Relaxed structures: Sr2HfTiO6

In Sr2HfTiO6, a fraction x of the Sr atoms was replaced by Pb. Every composition used one cell of 10 atoms with 2 of these sites, and the atoms and the lattice relaxed.

Pb2HfTiO6 (P4/mmm), unstable to distortion according to a learned potential, relaxed in PBEsol (VASP):
{"group": "P4/mmm", "cell": {"a": 5.662, "c": 4.039}, "sites": [["Hf", "1d", 0.5, 0.5, 0.5], ["O", "1a", 0, 0, 0], ["O", "1c", 0.5, 0.5, 0], ["O", "4k", 0.243, 0.243, 0.5], ["Pb", "2f", 0, 0.5, 0], ["Ti", "1b", 0, 0, 0.5]]}
